Relaxed structures: Ba3Ti2SnO9

In Ba3Ti2SnO9, every Ti atom was replaced by Zr, Nb or Ru. Each began in the structure of Ba3Ti2SnO9, and the atoms and the lattice relaxed within its symmetry.

Ba3Ti2SnO9 (Cmmm), unstable to distortion according to a learned potential, relaxed in PBE:
{"group": "Cmmm", "cell": {"a": 5.751, "b": 17.253, "c": 4.083}, "sites": [["Ba", "2c", 0, 0.5, 0.5], ["Ba", "4j", 0, 0.1698, 0.5], ["O", "2d", 0, 0, 0.5], ["O", "4e", 0.25, 0.25, 0], ["O", "4j", 0, 0.331, 0.5], ["O", "8p", 0.242, 0.4137, 0], ["Sn", "2a", 0, 0, 0], ["Ti", "4i", 0, 0.3323, 0]]}

Ba3Nb2SnO9 (Cmmm), held on the lattice of Ba3Ti2SnO9, relaxed in PBE:
{"group": "Cmmm", "cell": {"a": 5.751, "b": 17.253, "c": 4.083}, "sites": [["Ba", "2c", 0, 0.5, 0.5], ["Ba", "4j", 0, 0.1663, 0.5], ["Nb", "4i", 0, 0.3309, 0], ["O", "2d", 0, 0, 0.5], ["O", "4e", 0.25, 0.25, 0], ["O", "4j", 0, 0.3323, 0.5], ["O", "8p", 0.2488, 0.4159, 0], ["Sn", "2a", 0, 0, 0]]}
